Crystal record: MgBeZn4Se6 (P3m1)

The starting structure is that of ZnSe (F-43m), with 1/6 of the Zn replaced by Be and 1/6 of the Zn replaced by Mg in one ordered arrangement.

The geometry is from r2SCAN (our DFT code, 500 eV cutoff) under symmetry constraints. Single-point runs followed with the hybrid HSE06 (VASP).

Computing times, on virtual CPUs of a shared AMD EPYC server
Method | k-points | One run
r2SCAN (our DFT code) | 7×7×1 | 60 s on 1 CPU
LAK (VASP) | 7×7×1 | not given
revM06 (VASP) | 4×4×1 | not given
HSE06 (VASP) | 4×4×1 | not given
One run is the wall time to compute the 12-atom cell from scratch, at fixed geometry with those k-points, plus any analysis of its bands, orbitals and charges, which differs between methods.

For the thermal conductivity, force constants were fitted to randomly displaced supercells, with k-meshes of their own, for the phonons' Boltzmann equation with three-phonon, four-phonon and isotope scattering. The crystal is perfect, ordered and at its 0 K volume, and conduction and scattering by electrons are left out. With r2SCAN or PBEsol, half of about 90 measured crystals came within a fifth and nine in ten within a factor of 2, not counting the softest and most anharmonic, for which no value is given. A random alloy can conduct several times less than an ordered one, and tens of times less if its masses differ widely. A learned potential lacks long-range dipole forces, and is typically 10 to 25% from DFT.

data_MgBeZn4Se6
_symmetry_space_group_name_H-M 'P3m1'
_symmetry_Int_Tables_number 156
_cell_length_a 3.979
_cell_length_b 3.979
_cell_length_c 19.59
_cell_angle_alpha 90
_cell_angle_beta 90
_cell_angle_gamma 120
loop_
_atom_site_label
_atom_site_fract_x
_atom_site_fract_y
_atom_site_fract_z
Be1 0 0 0.9934
Mg1 0.3333 0.6667 0.1591
Zn1 0.6667 0.3333 0.3347
Zn2 0 0 0.5023
Zn3 0.3333 0.6667 0.67
Zn4 0.6667 0.3333 0.8376
Se1 0.3333 0.6667 0.0272
Se2 0.6667 0.3333 0.21
Se3 0 0 0.3775
Se4 0.3333 0.6667 0.5451
Se5 0.6667 0.3333 0.7128
Se6 0 0 0.8802

Property | r2SCAN | HSE06
Band gap (eV) | 2.20 | 2.75
Formation energy (eV/atom) | −0.930 | n/a
Volume per atom (Å³) | 22.38 | n/a
Mean lattice thermal conductivity at 300 K (W/(m K)) | 10.7 | n/a

In r2SCAN the gap is direct; the valence edge is mainly Se p; the conduction edge is mainly Zn s and Se s. revM06 typically makes a semiconductor's gap 1.3 eV too wide. The hybrid revM06 in the program VASP disagrees on the band gap, giving 4.38 eV. Local-orbital PBEsol in the program GPAW disagrees on the band gap, giving 1.51 eV. MS0 in the program VASP has no result, as its relaxation didn't settle in 14 steps.

At 0 K, r2SCAN finds no imaginary vibration at the zone centre.